Relaxed structures from a DFT study of P on Hf's site in HfO2 (P21/c)

They can include metastable forms and reference structures, such as a clean host or a free molecule. Learned potentials proposed many of the starting structures, and made any amorphous part.

A periodic cell (Hf23O48P, charge +1), relaxed in r2SCAN:
72
Lattice="5.9776 -5.1817 -5.2301 5.9776 5.1817 -5.2301 3.3847 0 10.4407" pbc="T T T"
O 8.412 0.812 -7.033
Hf 10.189 -0.247 -6.784
Hf 7.372 2.317 -6.36
O 8.963 -1.752 -5.951
O 10.831 1.226 -5.315
O 11.321 -1.288 -5.067
O 6.215 -1.188 -5.145
O 6.504 4.547 -4.565
O 7.989 -3.692 -4.466
O 8.049 1.772 -4.404
Hf 9.826 2.711 -4.192
Hf 9.811 -2.359 -4.145
Hf 4.646 2.828 -4.032
Hf 6.872 0.212 -3.725
Hf 11.99 0.193 -3.738
O 8.596 -0.909 -3.437
O 5.304 1.238 -2.755
O 10.415 1.305 -2.748
O 5.075 -3.76 -2.62
O 5.832 -1.333 -2.546
O 10.944 -1.34 -2.493
O 5.589 3.665 -2.354
O 7.477 -4.506 -2.219
O 12.745 0.96 -1.928
O 7.627 0.848 -1.823
O 2.511 0.887 -1.832
Hf 4.219 -0.238 -1.565
Hf 9.322 -0.242 -1.551
Hf 14.442 -0.071 -1.568
Hf 6.351 -2.839 -1.195
Hf 6.436 2.324 -1.093
O 8.161 -1.822 -0.918
O 3.067 -1.747 -0.804
O 8.143 3.493 -0.843
O 4.862 1.217 -0.117
O 9.961 1.247 -0.146
O 5.402 -1.323 0.076
O 10.447 -1.275 0.085
O 7.257 -3.634 0.571
O 7.181 1.703 0.798
O 12.287 1.675 0.755
Hf 8.86 -2.401 0.994
Hf 8.873 2.801 1.102
P 1.549 0.182 1.478
Hf 5.999 0.207 1.502
Hf 11.081 0.203 1.487
O 2.775 -0.755 1.701
O 7.675 -0.938 1.786
O 12.748 -0.915 1.836
O 7.72 4.293 1.83
O 9.581 -3.857 2.362
O 4.422 1.33 2.487
O 9.536 1.333 2.456
O 4.888 -1.34 2.74
O 9.98 -1.338 2.682
O 10.025 3.871 2.853
O 6.776 0.932 3.362
Hf 3.438 -0.239 3.749
Hf 8.449 -0.21 3.692
Hf 10.634 -2.782 4.031
Hf 5.657 2.411 4.141
Hf 5.575 -2.812 4.151
O 7.191 -1.605 4.441
O 7.464 3.561 4.524
O 8.971 -3.661 4.846
O 4.089 1.246 5.036
O 9.153 1.384 5.094
O 4.458 -1.269 5.378
O 6.362 1.735 6.026
Hf 8.056 -2.43 6.288
Hf 5.19 0.208 6.74
O 6.844 -0.921 7.044

A periodic cell (Hf23O48P, charge -1), relaxed in r2SCAN:
72
Lattice="5.9776 -5.1817 -5.2301 5.9776 5.1817 -5.2301 3.3847 0 10.4407" pbc="T T T"
O 8.398 0.821 -7.003
Hf 10.181 -0.209 -6.784
Hf 7.257 -2.818 -6.337
Hf 7.26 2.407 -6.321
O 8.982 -1.731 -5.972
O 10.81 1.264 -5.263
O 6.108 3.788 -5.295
O 6.234 -1.282 -5.101
O 11.342 -1.242 -5.086
O 8.094 -3.54 -4.378
O 8.006 1.797 -4.374
Hf 9.754 2.786 -4.169
Hf 9.814 -2.318 -4.143
Hf 6.852 0.21 -3.723
Hf 11.986 0.229 -3.689
O 8.594 -0.864 -3.424
O 5.302 1.282 -2.76
O 10.399 1.353 -2.721
O 5.1 -3.714 -2.542
O 5.84 -1.303 -2.506
O 10.89 -1.303 -2.491
O 5.619 3.724 -2.416
O 7.696 -4.226 -2.006
O 12.745 0.929 -1.87
O 2.507 0.872 -1.81
O 7.616 0.888 -1.821
Hf 4.219 -0.221 -1.555
Hf 9.304 -0.21 -1.526
Hf 14.48 -0.208 -1.527
Hf 6.361 -2.794 -1.108
Hf 6.417 2.372 -1.119
O 8.147 3.524 -0.855
O 3.04 -1.726 -0.799
O 8.128 -1.718 -0.828
O 4.873 1.26 -0.133
O 9.969 1.27 -0.13
O 5.359 -1.267 0.099
O 10.421 -1.253 0.124
O 7.221 -3.549 0.685
O 7.19 1.724 0.781
O 12.279 1.705 0.786
Hf 8.878 -2.382 1.053
Hf 8.895 2.824 1.066
Hf 6.016 0.24 1.505
Hf 11.093 0.225 1.539
P 1.449 0.393 1.662
O 7.682 -0.911 1.801
O 12.776 -0.875 1.813
O 2.711 -0.659 1.759
O 7.709 4.284 1.819
O 9.59 -3.86 2.413
O 4.471 1.365 2.481
O 9.505 1.351 2.472
O 9.989 -1.35 2.725
O 4.9 -1.326 2.72
O 10.068 3.855 2.651
O 6.761 0.903 3.383
Hf 3.448 -0.207 3.738
Hf 8.45 -0.231 3.71
Hf 5.586 -2.816 4.141
Hf 5.598 2.404 4.142
O 7.231 -1.656 4.442
O 7.176 3.584 4.448
O 9.01 -3.785 4.924
O 9.115 1.204 5.097
O 4.021 1.266 5.077
O 4.496 -1.244 5.317
O 6.345 1.718 6
Hf 8.076 -2.454 6.314
Hf 8.067 2.873 6.305
Hf 5.192 0.216 6.733
O 6.88 -0.9 7.034

A periodic cell (Hf23O48P, atomic moments summing to 0.7 μB), relaxed in r2SCAN:
72
Lattice="5.9776 -5.1817 -5.2301 5.9776 5.1817 -5.2301 3.3847 0 10.4407" pbc="T T T"
O 8.419 0.849 -7.015
Hf 10.182 -0.212 -6.792
Hf 7.264 2.417 -6.313
O 8.976 -1.746 -5.963
O 10.805 1.273 -5.288
O 6.172 3.874 -5.221
O 6.224 -1.261 -5.111
O 11.333 -1.241 -5.092
O 8.009 -3.586 -4.362
O 8.017 1.779 -4.38
Hf 9.766 2.742 -4.185
Hf 9.828 -2.311 -4.146
Hf 6.85 0.214 -3.719
Hf 12.011 0.218 -3.693
O 8.58 -0.889 -3.424
O 5.305 1.308 -2.751
O 10.412 1.325 -2.733
O 5.182 -3.75 -2.592
O 5.818 -1.292 -2.506
O 10.9 -1.322 -2.503
O 5.681 3.774 -2.435
O 7.656 -4.276 -2.002
O 12.753 0.918 -1.867
O 2.491 0.882 -1.8
O 7.617 0.883 -1.82
Hf 4.204 -0.204 -1.554
Hf 9.307 -0.216 -1.535
Hf 14.494 -0.199 -1.518
Hf 6.343 -2.756 -1.101
Hf 6.427 2.38 -1.124
O 3.047 -1.722 -0.793
O 8.134 -1.743 -0.849
O 8.154 3.523 -0.848
O 4.859 1.266 -0.128
O 9.972 1.267 -0.135
O 5.359 -1.266 0.098
O 10.423 -1.254 0.114
O 7.214 -3.548 0.673
O 7.178 1.729 0.78
O 12.288 1.699 0.78
Hf 8.868 -2.377 1.044
Hf 8.893 2.817 1.072
Hf 6.008 0.245 1.499
Hf 11.091 0.23 1.536
P 1.524 0.416 1.735
O 7.671 -0.908 1.794
O 12.777 -0.883 1.823
O 2.595 -0.709 1.752
O 7.72 4.286 1.819
O 9.581 -3.846 2.415
O 4.418 1.338 2.474
O 9.505 1.349 2.474
O 4.853 -1.341 2.703
O 9.981 -1.337 2.716
O 10.059 3.854 2.672
O 6.734 0.896 3.378
Hf 8.439 -0.214 3.706
Hf 3.481 -0.233 3.776
Hf 5.593 -2.83 4.14
Hf 10.615 -2.795 4.076
Hf 5.604 2.406 4.152
O 7.228 -1.656 4.434
O 7.23 3.554 4.441
O 9.022 -3.782 4.941
O 9.113 1.24 5.094
O 4.021 1.257 5.082
O 4.507 -1.249 5.327
O 6.346 1.729 6.006
Hf 8.073 -2.442 6.306
Hf 8.088 2.886 6.308
Hf 5.195 0.228 6.74
O 6.872 -0.893 7.038

A periodic cell (Hf47O96P, charge -1), relaxed in r2SCAN:
144
Lattice="-4.249 10.3634 -5.2171 -4.249 -10.3634 -5.2171 -6.8419 0 10.4537" pbc="T T T"
O -8.839 -1.476 -7.627
O -6.77 0.943 -7.197
O -6.852 -4.299 -7.031
Hf -10.229 -0.208 -6.77
Hf -8.058 -2.818 -6.312
Hf -8.106 2.384 -6.301
O -6.32 -1.679 -6.047
O -6.334 3.458 -6.018
O -4.599 -8.969 -5.487
O -4.493 -3.926 -5.335
O -4.47 1.238 -5.323
O -4.481 6.371 -5.324
O -9.615 1.24 -5.249
O -9.113 -1.26 -5.063
O -7.252 1.631 -4.496
O -7.283 -3.466 -4.407
O -7.284 6.883 -4.408
Hf -5.538 -7.629 -4.116
Hf -10.683 -2.361 -4.127
Hf -5.582 -2.379 -4.123
Hf -5.588 2.79 -4.139
Hf -5.547 8.036 -4.123
Hf -8.447 -4.977 -3.689
Hf -3.358 -4.971 -3.688
Hf -8.479 0.206 -3.679
Hf -3.333 0.213 -3.657
Hf -8.462 5.403 -3.686
Hf -3.363 5.388 -3.698
O -6.74 -6.069 -3.399
O -11.854 -0.865 -3.388
O -6.762 -0.894 -3.396
O -6.781 4.258 -3.397
O -10.028 -3.851 -2.714
O -4.925 -3.841 -2.725
O -10.041 1.332 -2.684
O -4.936 1.322 -2.728
O -4.929 6.444 -2.742
O -5.101 -8.887 -2.539
O -4.394 -6.467 -2.484
O -9.557 -1.335 -2.461
O -4.453 -1.336 -2.488
O -9.561 3.837 -2.473
O -4.441 3.829 -2.496
O -7.722 -4.312 -1.795
O -2.595 -4.294 -1.809
O -12.843 0.868 -1.778
O -7.712 0.886 -1.81
O -2.622 0.878 -1.807
O -7.719 6.048 -1.801
Hf -6.009 -5.409 -1.531
Hf -11.131 -0.214 -1.499
Hf -6.004 -0.222 -1.517
Hf -5.998 4.958 -1.527
Hf -8.899 -2.809 -1.077
Hf -3.781 -2.807 -1.065
Hf -8.893 2.368 -1.072
Hf -3.778 2.374 -1.076
Hf -8.887 7.556 -1.073
O -7.186 -6.899 -0.778
O -12.296 -1.727 -0.78
O -7.198 -1.719 -0.791
O -2.181 -1.644 -0.77
O -7.187 3.461 -0.789
O -2.111 3.507 -0.788
O -7.201 8.654 -0.772
O -10.489 -3.905 -0.094
O -5.364 -3.941 -0.104
O -10.461 1.258 -0.085
O -5.362 1.258 -0.117
O -10.463 6.432 -0.1
O -5.355 6.435 -0.114
O -4.866 -6.462 0.121
O -9.985 -6.424 0.133
O -9.984 -1.258 0.146
O -4.902 -1.26 0.128
O -9.967 3.928 0.143
O -4.878 3.929 0.122
O -8.16 -8.637 0.823
O -8.163 -3.476 0.816
O -8.152 1.714 0.819
O -3.058 1.722 0.812
O -8.152 6.905 0.823
O -13.287 -3.413 0.86
O -13.21 1.635 0.877
Hf -6.446 -7.57 1.108
Hf -11.55 -2.396 1.08
Hf -6.441 -2.387 1.097
Hf -11.491 2.84 1.123
Hf -6.432 2.809 1.092
Hf -9.333 -4.973 1.546
Hf -9.32 0.218 1.541
Hf -4.224 0.216 1.53
Hf -9.319 5.42 1.558
P -13.886 0.38 1.69
O -7.627 -6.067 1.842
O -7.624 -0.886 1.819
O -2.534 -0.861 1.809
O -12.607 -0.671 1.785
O -12.723 4.292 1.829
O -7.612 4.31 1.818
O -5.79 -3.862 2.504
O -10.891 -3.85 2.505
O -5.81 1.331 2.491
O -10.861 1.355 2.532
O -10.904 6.525 2.513
O -5.315 -1.352 2.729
O -5.298 3.842 2.734
O -10.402 3.859 2.75
O -10.386 9.037 2.69
O -10.423 -6.532 2.751
O -10.431 -1.345 2.765
O -8.587 -4.327 3.436
O -3.525 0.844 3.433
O -8.585 0.854 3.437
O -8.587 6.04 3.442
Hf -12.005 -5.413 3.726
Hf -6.877 -5.419 3.721
Hf -6.861 -0.224 3.704
Hf -11.996 4.952 3.726
Hf -6.872 4.971 3.699
Hf -11.893 -0.229 3.78
Hf -9.815 -8.013 4.14
Hf -4.644 2.364 4.138
Hf -9.751 -2.833 4.161
Hf -9.743 2.377 4.16
Hf -9.807 7.586 4.156
O -8.05 -1.723 4.43
O -8.032 3.452 4.421
O -8.056 -6.919 4.478
O -6.213 1.257 5.097
O -10.955 8.96 5.184
O -5.736 -1.257 5.328
O -10.831 -6.438 5.364
O -10.833 -1.27 5.37
O -10.848 3.881 5.358
O -9.01 -3.473 6.036
O -9.006 1.71 6.04
Hf -7.296 -2.369 6.32
Hf -7.293 2.803 6.316
Hf -5.079 0.208 6.745
O -8.471 4.31 7.033
O -8.48 -0.89 7.064
O -6.625 1.324 7.68
Hf -7.713 -0.223 8.972

A periodic cell (Hf47O96P, atomic moments summing to 0.7 μB), relaxed in r2SCAN:
144
Lattice="-4.249 10.3634 -5.2171 -4.249 -10.3634 -5.2171 -6.8419 0 10.4537" pbc="T T T"
O -8.771 -1.422 -7.653
O -6.8 0.9 -7.192
O -6.846 -4.29 -7.037
Hf -10.217 -0.203 -6.779
Hf -8.05 -2.804 -6.318
Hf -8.126 2.425 -6.288
O -6.304 -1.672 -6.045
O -6.327 3.439 -6.038
O -4.576 -8.975 -5.475
O -4.488 -3.922 -5.343
O -4.469 1.234 -5.325
O -9.616 1.254 -5.275
O -4.474 6.4 -5.332
O -9.105 -1.251 -5.079
O -7.25 1.637 -4.507
O -7.278 -3.458 -4.415
O -7.273 6.898 -4.409
Hf -5.537 -7.617 -4.126
Hf -10.677 -2.357 -4.137
Hf -5.576 -2.381 -4.12
Hf -5.586 2.795 -4.141
Hf -5.523 8.051 -4.125
Hf -8.446 -4.97 -3.7
Hf -3.356 -4.97 -3.693
Hf -8.469 0.209 -3.689
Hf -8.454 5.418 -3.688
Hf -3.362 5.395 -3.7
Hf -3.319 0.217 -3.649
O -6.738 -6.06 -3.409
O -11.853 -0.862 -3.397
O -6.751 -0.887 -3.402
O -6.774 4.267 -3.409
O -10.026 -3.846 -2.721
O -4.916 -3.835 -2.728
O -10.034 1.333 -2.697
O -4.925 1.333 -2.729
O -4.921 6.474 -2.74
O -5.013 -8.917 -2.59
O -4.408 -6.462 -2.487
O -9.55 -1.329 -2.475
O -4.438 -1.331 -2.49
O -9.558 3.84 -2.475
O -4.436 3.844 -2.502
O -7.72 -4.301 -1.807
O -2.593 -4.304 -1.811
O -12.846 0.874 -1.78
O -7.705 0.891 -1.819
O -2.612 0.876 -1.803
O -7.715 6.053 -1.807
Hf -6.014 -5.393 -1.537
Hf -11.129 -0.21 -1.514
Hf -5.994 -0.216 -1.522
Hf -5.995 4.966 -1.531
Hf -8.888 -2.798 -1.089
Hf -3.765 -2.802 -1.065
Hf -8.884 2.369 -1.084
Hf -3.775 2.381 -1.081
Hf -8.883 7.563 -1.081
O -7.182 -6.889 -0.782
O -12.286 -1.724 -0.784
O -7.189 -1.712 -0.795
O -2.12 -1.671 -0.787
O -7.185 3.467 -0.796
O -2.099 3.505 -0.8
O -7.186 8.659 -0.79
O -12.311 3.429 -0.727
O -10.484 -3.9 -0.102
O -5.354 -3.934 -0.109
O -10.47 1.263 -0.091
O -5.356 1.262 -0.119
O -10.457 6.432 -0.106
O -5.347 6.443 -0.121
O -4.864 -6.455 0.118
O -9.985 -6.417 0.119
O -9.98 -1.252 0.136
O -4.885 -1.257 0.122
O -9.971 3.93 0.143
O -4.875 3.933 0.113
O -8.162 -8.636 0.814
O -8.158 -3.475 0.807
O -8.155 1.717 0.813
O -3.048 1.728 0.806
O -8.146 6.913 0.813
O -13.273 -3.42 0.85
O -13.274 1.59 0.886
Hf -11.524 -2.439 1.049
Hf -6.449 -7.569 1.105
Hf -6.434 -2.382 1.092
Hf -6.427 2.812 1.085
Hf -11.471 2.853 1.115
Hf -9.319 -4.977 1.534
Hf -9.316 0.221 1.527
Hf -4.215 0.222 1.525
Hf -9.311 5.432 1.55
O -7.627 -6.076 1.846
O -7.628 -0.886 1.815
O -2.515 -0.856 1.802
O -12.713 -0.72 1.777
P -13.797 0.406 1.759
O -12.73 4.271 1.829
O -7.611 4.314 1.811
O -10.877 -3.861 2.495
O -5.79 -3.858 2.501
O -10.904 1.333 2.518
O -5.805 1.333 2.488
O -10.903 6.52 2.507
O -10.423 -6.531 2.734
O -10.468 -1.355 2.739
O -5.314 -1.343 2.724
O -10.399 3.85 2.735
O -5.295 3.845 2.723
O -10.389 9.035 2.7
O -8.581 -4.336 3.432
O -8.605 0.85 3.429
O -3.498 0.863 3.418
O -8.584 6.054 3.434
Hf -12.004 -5.405 3.716
Hf -6.871 -5.421 3.72
Hf -6.863 -0.22 3.698
Hf -11.991 4.957 3.718
Hf -6.869 4.972 3.683
Hf -11.85 -0.253 3.814
Hf -9.83 -7.999 4.104
Hf -4.64 2.369 4.128
Hf -9.739 -2.846 4.154
Hf -9.744 2.381 4.155
Hf -9.799 7.595 4.156
O -8.052 -1.723 4.421
O -8.036 3.456 4.409
O -6.215 1.261 5.089
O -10.891 9.036 5.242
O -5.738 -1.254 5.326
O -10.855 3.895 5.346
O -10.826 -6.436 5.354
O -10.813 -1.271 5.366
O -9.004 -3.48 6.027
O -9.011 1.723 6.034
Hf -7.294 -2.369 6.316
Hf -7.295 2.811 6.301
Hf -5.078 0.21 6.737
O -8.471 4.318 7.024
O -8.468 -0.882 7.055
O -6.629 1.33 7.674
Hf -7.698 -0.214 8.971

A periodic cell (Hf23O48P, charge +1), relaxed in r2SCAN:
72
Lattice="5.9776 -5.1817 -5.2301 5.9776 5.1817 -5.2301 3.3847 0 10.4407" pbc="T T T"
O 8.527 0.927 -7.071
Hf 10.129 -0.34 -6.744
Hf 7.259 2.439 -6.32
O 8.955 -1.73 -5.931
O 10.838 1.324 -5.453
O 6.145 3.851 -5.244
O 6.221 -1.247 -5.128
O 11.309 -1.228 -5.065
O 8.05 1.731 -4.416
O 7.941 -3.484 -4.321
Hf 9.77 2.726 -4.236
Hf 9.833 -2.331 -4.103
Hf 6.873 0.21 -3.726
Hf 12.035 0.212 -3.699
O 8.564 -0.928 -3.372
P 7.367 -4.456 -3.259
O 5.84 -4.109 -3.011
O 5.323 1.224 -2.764
O 10.424 1.307 -2.802
O 5.745 -1.459 -2.522
O 10.9 -1.335 -2.495
O 5.594 3.668 -2.384
O 12.728 0.897 -1.856
O 7.865 -3.998 -1.83
O 2.51 0.894 -1.802
O 7.645 0.897 -1.846
Hf 4.199 -0.203 -1.57
Hf 9.349 -0.19 -1.534
Hf 14.481 -0.218 -1.512
Hf 6.439 2.346 -1.112
Hf 6.449 -2.651 -0.995
O 8.122 3.554 -0.806
O 3.019 -1.667 -0.747
O 8.116 -1.592 -0.718
O 10.001 1.298 -0.158
O 4.858 1.28 -0.126
O 5.367 -1.23 0.105
O 10.451 -1.235 0.121
O 12.337 1.689 0.742
O 7.216 -3.484 0.765
O 7.202 1.715 0.787
Hf 8.923 -2.344 1.105
Hf 8.911 2.825 1.072
Hf 11.137 0.245 1.518
Hf 6.021 0.257 1.512
O 12.782 -0.897 1.835
O 7.721 4.282 1.829
O 7.668 -0.912 1.85
O 2.172 -0.596 1.876
O 9.599 -3.846 2.414
O 4.428 1.32 2.47
O 9.541 1.343 2.471
O 4.738 -1.348 2.644
O 10.014 -1.32 2.723
O 10.063 3.86 2.656
O 6.739 0.901 3.388
Hf 8.457 -0.186 3.696
Hf 3.448 -0.22 3.782
Hf 5.588 -2.822 4.101
Hf 10.61 -2.82 4.062
Hf 5.606 2.407 4.166
O 7.228 -1.641 4.437
O 7.203 3.562 4.458
O 8.999 -3.761 4.868
O 9.136 1.242 5.088
O 4.027 1.267 5.098
O 4.516 -1.246 5.303
O 6.365 1.713 6.008
Hf 8.07 -2.408 6.196
Hf 8.091 2.857 6.299
Hf 5.192 0.224 6.728
O 6.861 -0.913 7.03

A periodic cell (Hf23O48P, charge +1), relaxed in r2SCAN:
72
Lattice="5.9776 -5.1817 -5.2301 5.9776 5.1817 -5.2301 3.3847 0 10.4407" pbc="T T T"
O 8.542 0.905 -7.092
Hf 10.17 -0.336 -6.716
Hf 7.373 2.325 -6.371
O 8.948 -1.746 -5.914
O 10.853 1.263 -5.464
O 6.194 -1.171 -5.128
O 11.276 -1.289 -5.028
O 6.311 4.487 -4.658
O 7.845 -3.692 -4.4
O 8.071 1.698 -4.448
Hf 9.731 2.825 -4.166
Hf 9.769 -2.397 -4.091
Hf 4.705 2.871 -4.05
Hf 6.874 0.217 -3.714
Hf 11.98 0.218 -3.738
O 8.546 -0.955 -3.385
O 5.633 -4.044 -3.024
O 5.316 1.243 -2.753
O 10.395 1.324 -2.805
O 5.752 -1.427 -2.512
O 10.907 -1.348 -2.48
O 5.654 3.688 -2.325
O 7.612 -4.381 -1.997
O 12.7 0.928 -1.895
O 2.523 0.896 -1.83
O 7.632 0.857 -1.826
Hf 4.215 -0.233 -1.55
Hf 9.342 -0.228 -1.538
Hf 14.432 -0.098 -1.533
Hf 6.45 -2.827 -1.151
Hf 6.452 2.315 -1.057
O 3.018 -1.687 -0.762
O 8.155 -1.748 -0.83
O 8.131 3.486 -0.774
O 9.987 1.259 -0.152
O 4.854 1.234 -0.105
O 5.365 -1.29 0.111
O 10.467 -1.26 0.107
O 7.238 -3.561 0.675
O 12.331 1.665 0.741
O 7.196 1.685 0.815
Hf 8.895 -2.382 1.051
Hf 8.878 2.825 1.124
Hf 5.999 0.209 1.516
Hf 11.121 0.208 1.487
P 1.15 0.303 1.646
O 7.678 -0.932 1.83
O 2.443 -0.781 1.814
O 7.697 4.298 1.845
O 12.767 -0.946 1.882
O 9.599 -3.87 2.372
O 4.424 1.313 2.488
O 9.581 1.314 2.459
O 4.81 -1.33 2.716
O 10.005 -1.335 2.71
O 10.002 3.854 2.845
O 6.777 0.932 3.373
Hf 3.382 -0.224 3.744
Hf 8.455 -0.192 3.694
Hf 10.638 -2.821 4.05
Hf 5.558 -2.801 4.135
Hf 5.654 2.408 4.161
O 7.182 -1.592 4.454
O 7.41 3.552 4.52
O 8.926 -3.616 4.767
O 4.072 1.265 5.05
O 9.16 1.394 5.08
O 4.464 -1.265 5.386
O 6.389 1.726 6.02
Hf 8.072 -2.412 6.229
Hf 5.208 0.223 6.726
O 6.836 -0.943 7.059

A periodic cell (Hf23O48P, charge +1), relaxed in r2SCAN:
72
Lattice="5.9776 -5.1817 -5.2301 5.9776 5.1817 -5.2301 3.3847 0 10.4407" pbc="T T T"
O 8.43 0.841 -6.993
Hf 10.194 -0.231 -6.726
Hf 7.266 -2.761 -6.358
Hf 7.383 2.339 -6.31
O 8.967 -1.722 -5.884
O 10.847 1.253 -5.272
O 6.221 -1.159 -5.088
O 11.33 -1.266 -5.008
O 6.506 4.594 -4.466
O 8.002 -3.671 -4.41
O 8.068 1.779 -4.362
Hf 9.82 -2.337 -4.087
Hf 9.834 2.738 -4.136
Hf 4.658 2.846 -3.981
Hf 6.887 0.235 -3.673
Hf 12.002 0.219 -3.689
O 8.601 -0.899 -3.371
O 5.316 1.248 -2.71
O 10.429 1.323 -2.703
O 5.102 -3.741 -2.575
O 5.838 -1.322 -2.488
O 10.952 -1.316 -2.433
O 5.587 3.674 -2.291
O 7.498 -4.476 -2.162
O 12.769 1.003 -1.894
O 2.532 0.921 -1.787
O 7.646 0.879 -1.781
Hf 4.23 -0.222 -1.509
Hf 9.336 -0.221 -1.494
Hf 14.452 -0.052 -1.518
Hf 6.37 -2.819 -1.137
Hf 6.453 2.336 -1.038
O 8.168 -1.787 -0.853
O 8.147 3.521 -0.784
O 3.072 -1.719 -0.742
O 4.877 1.24 -0.069
O 9.983 1.268 -0.099
O 5.409 -1.301 0.135
O 10.454 -1.259 0.146
O 7.28 -3.632 0.612
O 7.203 1.705 0.838
O 12.316 1.676 0.797
Hf 8.866 -2.38 1.047
Hf 8.879 2.824 1.154
P 1.567 0.214 1.544
Hf 11.092 0.221 1.536
Hf 6.008 0.229 1.554
O 2.786 -0.731 1.755
O 7.675 -0.933 1.854
O 12.749 -0.915 1.905
O 7.719 4.297 1.896
O 9.597 -3.837 2.406
O 4.438 1.348 2.535
O 9.556 1.355 2.501
O 9.987 -1.316 2.743
O 4.894 -1.319 2.802
O 10.033 3.896 2.921
O 6.798 0.969 3.402
Hf 8.457 -0.191 3.747
Hf 3.446 -0.214 3.805
Hf 5.589 -2.794 4.203
Hf 5.669 2.431 4.192
O 7.192 -1.568 4.507
O 7.466 3.603 4.593
O 8.984 -3.633 4.887
O 4.109 1.268 5.083
O 9.166 1.415 5.139
O 4.463 -1.249 5.439
O 6.386 1.738 6.067
Hf 8.071 -2.406 6.336
Hf 5.205 0.229 6.793
O 6.845 -0.92 7.113

A periodic cell (Hf47O96P, charge +1), relaxed in r2SCAN:
144
Lattice="-4.249 10.3634 -5.2171 -4.249 -10.3634 -5.2171 -6.8419 0 10.4537" pbc="T T T"
O -7.942 -0.611 -9.725
O -8.89 -1.501 -7.541
O -6.985 0.688 -7.413
O -6.833 -4.258 -7.054
Hf -10.252 -0.189 -6.73
Hf -8.045 -2.821 -6.269
Hf -8.13 2.378 -6.346
O -6.318 3.407 -6.093
O -6.315 -1.67 -6.036
O -4.642 -8.851 -5.552
O -4.48 1.249 -5.36
O -4.477 -3.905 -5.333
O -9.607 1.254 -5.264
O -4.423 6.549 -5.321
O -9.099 3.893 -5.113
O -9.116 -1.258 -5.025
O -7.217 1.577 -4.593
O -7.257 -3.471 -4.398
O -7.25 6.931 -4.359
Hf -5.604 2.798 -4.174
Hf -5.555 -7.589 -4.121
Hf -10.68 -2.365 -4.112
Hf -5.558 -2.383 -4.112
Hf -5.585 8.027 -3.997
Hf -8.441 -4.971 -3.687
Hf -3.357 -4.963 -3.689
Hf -8.451 0.202 -3.686
Hf -3.358 0.241 -3.691
Hf -8.465 5.401 -3.681
Hf -3.353 5.418 -3.691
O -6.737 -6.052 -3.382
O -11.87 -0.891 -3.358
O -6.73 -0.905 -3.38
O -6.788 4.254 -3.421
O -4.944 1.335 -2.758
O -10.011 -3.854 -2.709
O -4.882 -3.816 -2.705
O -10.019 1.328 -2.696
O -4.931 6.429 -2.733
O -5.124 -8.884 -2.582
O -4.391 -6.45 -2.491
O -9.544 -1.329 -2.451
O -4.379 -1.32 -2.457
O -9.545 3.844 -2.482
O -4.445 3.845 -2.512
O -7.693 -4.287 -1.8
O -2.554 -4.26 -1.784
O -12.829 0.898 -1.795
O -7.677 0.903 -1.837
O -2.639 0.918 -1.839
O -7.71 6.064 -1.811
Hf -5.996 -5.392 -1.523
Hf -11.114 -0.205 -1.506
Hf -5.975 -0.217 -1.517
Hf -6 4.959 -1.527
Hf -8.86 -2.794 -1.082
Hf -8.879 2.356 -1.086
Hf -3.799 2.42 -1.081
Hf -8.885 7.559 -1.058
Hf -3.712 -2.773 -1.037
O -7.187 -6.87 -0.76
O -12.259 -1.725 -0.776
O -7.164 -1.701 -0.769
O -7.197 3.473 -0.792
O -2.142 3.564 -0.781
O -1.876 -1.642 -0.678
O -7.216 8.679 -0.739
O -10.452 -3.911 -0.106
O -5.281 -3.918 -0.108
O -10.47 1.259 -0.087
O -5.362 1.268 -0.128
O -10.454 6.425 -0.101
O -5.345 6.434 -0.107
O -9.982 -6.419 0.122
O -4.841 -1.255 0.142
O -9.981 3.906 0.139
O -4.884 3.933 0.117
O -9.947 -1.259 0.15
O -8.146 -8.653 0.813
O -8.128 -3.482 0.813
O -13.234 -3.411 0.834
O -13.3 1.495 0.803
O -8.147 1.697 0.798
O -3.057 1.734 0.794
O -8.138 6.881 0.817
Hf -6.435 -7.568 1.103
Hf -11.455 -2.453 1.063
Hf -6.422 -2.369 1.114
Hf -11.496 2.833 1.113
Hf -6.434 2.802 1.082
Hf -9.298 -4.978 1.542
P -13.762 0.196 1.526
Hf -9.312 0.22 1.537
Hf -4.222 0.248 1.537
Hf -9.312 5.396 1.514
O -12.537 -0.743 1.732
O -7.626 -0.891 1.841
O -2.552 -0.858 1.847
O -12.73 4.276 1.842
O -7.608 4.293 1.823
O -7.628 -6.093 1.866
O -10.856 -3.861 2.502
O -5.785 -3.866 2.5
O -10.917 1.338 2.516
O -5.814 1.338 2.489
O -10.86 6.504 2.502
O -10.427 -6.519 2.729
O -10.401 3.849 2.725
O -5.282 3.846 2.726
O -10.427 -1.353 2.778
O -5.323 -1.339 2.764
O -10.436 9.049 2.909
O -8.565 -4.323 3.438
O -8.598 0.873 3.426
O -3.524 0.869 3.433
O -8.549 6.047 3.41
Hf -12 -5.393 3.723
Hf -6.867 -5.418 3.725
Hf -6.867 -0.217 3.724
Hf -11.983 4.969 3.711
Hf -6.822 4.951 3.685
Hf -11.889 -0.252 3.775
Hf -9.819 -7.973 4.092
Hf -9.746 2.386 4.138
Hf -4.639 2.373 4.139
Hf -9.669 7.499 4.116
Hf -9.726 -2.834 4.169
O -8.045 3.48 4.415
O -8.073 -6.918 4.509
O -8.046 -1.71 4.465
O -6.209 1.265 5.092
O -10.885 3.962 5.334
O -10.821 -6.404 5.353
O -10.834 -1.251 5.368
O -5.748 -1.266 5.415
O -9.027 1.74 6.022
O -8.996 -3.466 6.053
Hf -7.305 2.829 6.293
Hf -7.308 -2.356 6.368
Hf -5.057 0.225 6.759
O -8.482 4.321 7.035
O -8.472 -0.839 7.067
O -6.623 1.342 7.655
Hf -7.759 -0.068 8.925
